Tetragonal FeCo2Pt2Pd3 from first principles

This crystal was built from MnPt4Pd3 (I4/mmm) by replacing Mn by Fe, then making a 1 + 1 superlattice of Pt and Co (001) planes.

How was it computed?
The geometry is from PBEsol (VASP, 450 eV cutoff) under symmetry constraints. Single-point runs followed with r2SCAN (GPAW). Values from the machine-learned potential MACE-MPA-0 follow a separate relaxation.

Computing times, on virtual CPUs of a shared Intel Xeon server
Method | k-points | One run
PBEsol (VASP) | 10×10×10 | not given
r2SCAN (GPAW) | 10×10×10 | 67 min on 8 CPUs
MACE-MPA-0 | n/a | under 1 s on 1 CPU
PBEsol+DMFT (w2dynamics) | 10×10×10 | not given
One run is the wall time to compute the 8-atom cell from scratch, at fixed geometry with those k-points, plus any analysis of its bands, orbitals and charges, which differs between methods. DMFT's k-points and times are for primitive cells, which can have fewer atoms, and one run covers its bands and all the iterations of its loop.

The density of states is a broadened average over interpolated bands, and can be 20% or more from the value at the Fermi level itself. The spins were started parallel, and another order may lie lower.

Where are the atoms?
data_FeCo2Pt2Pd3
_symmetry_space_group_name_H-M 'I4mm'
_symmetry_Int_Tables_number 107
_cell_length_a 3.79
_cell_length_b 3.79
_cell_length_c 14.905
_cell_angle_alpha 90
_cell_angle_beta 90
_cell_angle_gamma 90
loop_
_atom_site_label
_atom_site_fract_x
_atom_site_fract_y
_atom_site_fract_z
Fe1 0 0 0.0087
Pd1 0 0 0.5087
Pd2 0 0 0.2413
Pd3 0 0 0.7395
Co1 0 0.5 0.1222
Pt1 0 0.5 0.3787

What does the calculation predict?
Formation energy (eV/atom): PBEsol gives −0.034, MACE-MPA-0 gives −0.044
Spin moment per atom (μB): PBEsol gives 1.01, r2SCAN gives 1.06
Volume per atom (Å³): PBEsol gives 13.38, MACE-MPA-0 gives 14.12
Bulk modulus (GPa): MACE-MPA-0 gives 200
Density of states within 0.4 eV of E_F (states/eV per atom): PBEsol gives 0.99, r2SCAN gives 0.73

It has no band gap in PBEsol, and the states at the Fermi level are mainly Co d, Pd d and Pt d. Dynamical mean-field theory (PBEsol+DMFT in w2dynamics; U = 7.3 eV and J = 0.88 eV on Co d; U = 6.6 eV and J = 0.82 eV on Fe d; U = 5.1 eV and J = 0.7 eV on Pd d) describes the paramagnet at 600 K. Such results depend on U and J. The paramagnet is a bad metal, in which d electrons of Fe scatter too strongly to form quasiparticles, so it has no mass enhancement. It has unscreened d moments of up to 2.8 μB.

What is known of its stability?
At 0 K, MACE-MPA-0 finds no imaginary vibration in a supercell of 32 atoms.